Relaxed structures: WCl6

Shear strain was applied to WCl6 between [1-100] and [11-20]. The strain is the decrease of the right angle between them, in hundredths of a radian. Only the atoms relaxed in the strained cells.

WCl6 (R-3), +2.25% shear strain between [1-100] and [11-20], relaxed in HSE06+D3 (VASP):
{"group": "P-1", "cell": {"a": 6.26, "b": 6.322, "c": 6.776, "alpha": 62.59, "beta": 62.69, "gamma": 60.97}, "sites": [["Cl", "2i", 0.0767, 0.781, 0.7713], ["Cl", "2i", 0.2226, 0.6362, 0.2272], ["Cl", "2i", 0.3681, 0.0868, 0.7668], ["W", "1a", 0, 0, 0]]}

WCl6 (R-3), +2.25% shear strain between [1-100] and [11-20], relaxed in rev-vdW-DF2 (VASP):
{"group": "P-1", "cell": {"a": 5.985, "b": 6.044, "c": 6.522, "alpha": 62.78, "beta": 62.88, "gamma": 60.97}, "sites": [["Cl", "2i", 0.0772, 0.7694, 0.7607], ["Cl", "2i", 0.2339, 0.6144, 0.2379], ["Cl", "2i", 0.3899, 0.0871, 0.7564], ["W", "1a", 0, 0, 0]]}

WCl6 (R-3), +2.25% shear strain between [1-100] and [11-20], relaxed in r2SCAN+D3(BJ) (VASP):
{"group": "P-1", "cell": {"a": 6.012, "b": 6.072, "c": 6.548, "alpha": 62.77, "beta": 62.87, "gamma": 60.97}, "sites": [["Cl", "2i", 0.0781, 0.771, 0.7626], ["Cl", "2i", 0.2319, 0.6187, 0.2363], ["Cl", "2i", 0.3858, 0.0875, 0.7586], ["W", "1a", 0, 0, 0]]}

WCl6 (R-3), +4.5% shear strain between [1-100] and [11-20], relaxed in HSE06+D3 (VASP):
{"group": "P-1", "cell": {"a": 6.199, "b": 6.323, "c": 6.758, "alpha": 62.89, "beta": 63.1, "gamma": 61.95}, "sites": [["Cl", "2i", 0.0695, 0.7833, 0.7723], ["Cl", "2i", 0.2243, 0.6398, 0.2245], ["Cl", "2i", 0.3687, 0.0901, 0.7631], ["W", "1a", 0, 0, 0]]}

WCl6 (R-3), +4.5% shear strain between [1-100] and [11-20], relaxed in rev-vdW-DF2 (VASP):
{"group": "P-1", "cell": {"a": 5.927, "b": 6.046, "c": 6.504, "alpha": 63.08, "beta": 63.29, "gamma": 61.95}, "sites": [["Cl", "2i", 0.0702, 0.7714, 0.7619], ["Cl", "2i", 0.2352, 0.6181, 0.2354], ["Cl", "2i", 0.3904, 0.0905, 0.7527], ["W", "1a", 0, 0, 0]]}

WCl6 (R-3), +4.5% shear strain between [1-100] and [11-20], relaxed in r2SCAN+D3(BJ) (VASP):
{"group": "P-1", "cell": {"a": 5.953, "b": 6.073, "c": 6.53, "alpha": 63.07, "beta": 63.28, "gamma": 61.95}, "sites": [["Cl", "2i", 0.0717, 0.773, 0.7635], ["Cl", "2i", 0.2328, 0.6223, 0.2341], ["Cl", "2i", 0.3866, 0.0907, 0.7554], ["W", "1a", 0, 0, 0]]}

WCl6 (R-3), +6.75% shear strain between [1-100] and [11-20], relaxed in HSE06+D3 (VASP):
{"group": "P-1", "cell": {"a": 6.138, "b": 6.325, "c": 6.739, "alpha": 63.19, "beta": 63.52, "gamma": 62.93}, "sites": [["Cl", "2i", 0.0617, 0.7854, 0.7736], ["Cl", "2i", 0.2261, 0.6433, 0.2215], ["Cl", "2i", 0.3691, 0.0933, 0.759], ["W", "1a", 0, 0, 0]]}

WCl6 (R-3), +6.75% shear strain between [1-100] and [11-20], relaxed in rev-vdW-DF2 (VASP):
{"group": "P-1", "cell": {"a": 5.868, "b": 6.048, "c": 6.486, "alpha": 63.38, "beta": 63.7, "gamma": 62.93}, "sites": [["Cl", "2i", 0.0628, 0.7732, 0.7633], ["Cl", "2i", 0.2368, 0.6219, 0.2327], ["Cl", "2i", 0.3908, 0.0939, 0.7486], ["W", "1a", 0, 0, 0]]}

WCl6 (R-3), +6.75% shear strain between [1-100] and [11-20], relaxed in r2SCAN+D3(BJ) (VASP):
{"group": "P-1", "cell": {"a": 5.895, "b": 6.075, "c": 6.512, "alpha": 63.37, "beta": 63.69, "gamma": 62.93}, "sites": [["Cl", "2i", 0.0645, 0.7748, 0.7648], ["Cl", "2i", 0.2338, 0.6259, 0.2317], ["Cl", "2i", 0.3873, 0.0936, 0.7518], ["W", "1a", 0, 0, 0]]}
